Ba4Sr4Ca5 (I4/m)

The starting structure is a calculated one from the Alexandria database (agm005718867).

Our DFT code relaxed the cell in r2SCAN, with our DFT code's soft PAW datasets, plane waves to 500 eV, Gaussian smearing of 0.1 eV. That geometry also served for the hybrid HSE06 (our DFT code). A copy was also relaxed with PBEsol (our DFT code) and the machine-learned potential PET-OMAD-S.

Computing times, on virtual CPUs of a shared AMD EPYC server
Method | k-points | One run
r2SCAN (our DFT code) | 5×5×5 | 67 s on 2 CPUs
r2SCAN (VASP) | 5×5×5 | not given
PBEsol (our DFT code) | 5×5×5 | 82 s on 1 CPU
r2SCAN+D3(BJ) (our DFT code) | 5×5×5 | 37 s on 2 CPUs
HSE06 (our DFT code) | 5×5×5 | 59 s on 16 CPUs
PET-OMAD-S | n/a | under 1 s on 1 CPU
One run is the wall time to compute the 13-atom cell from scratch, at fixed geometry with those k-points, plus any analysis of its bands, orbitals and charges, which differs between methods.

HSE06 tends to make a metal's bands too wide and its moments too large, so a GGA is often nearer to measurement. The density of states is a broadened average over interpolated bands, and can be 20% or more from the value at the Fermi level itself.

The crystal is tetragonal (I4/m). Its primitive cell in extended XYZ format, in Å:
13
Lattice="-7.6067 7.6067 3.0387 7.6067 -7.6067 3.0387 7.6067 7.6067 -3.0387" pbc="T T T"
Ca 0 0 0
Ca 7.03 4.815 0
Ca 0.577 2.792 3.039
Ca 4.815 8.183 0
Ca 2.792 -0.577 3.039
Sr 9.331 1.225 0
Sr -1.724 6.382 3.039
Sr 1.225 5.883 0
Sr 6.382 1.724 3.039
Ba 3.448 2.256 0
Ba 4.159 5.351 3.039
Ba 2.256 11.766 0
Ba 5.351 -4.159 3.039

At 0 K, PBEsol finds no imaginary vibration at the zone centre. In r2SCAN it is unstable against its elements.

Formation energy (eV/atom): r2SCAN gives 0.035, PBEsol gives 0.028, PET-OMAD-S gives 0.021
Volume per atom (Å³): r2SCAN gives 54.10, PBEsol gives 49.71, PET-OMAD-S gives 49.39
Bulk modulus (GPa): PBEsol gives 13, PET-OMAD-S gives 12
Density of states within 0.4 eV of E_F (states/eV per atom): r2SCAN gives 1.39, HSE06 gives 1.13, PBEsol gives 1.58
Shear modulus (GPa): PBEsol gives 5, PET-OMAD-S gives 6
Debye temperature from elasticity (K): PBEsol gives 121, PET-OMAD-S gives 133

It has no band gap in r2SCAN. It has none in HSE06 either.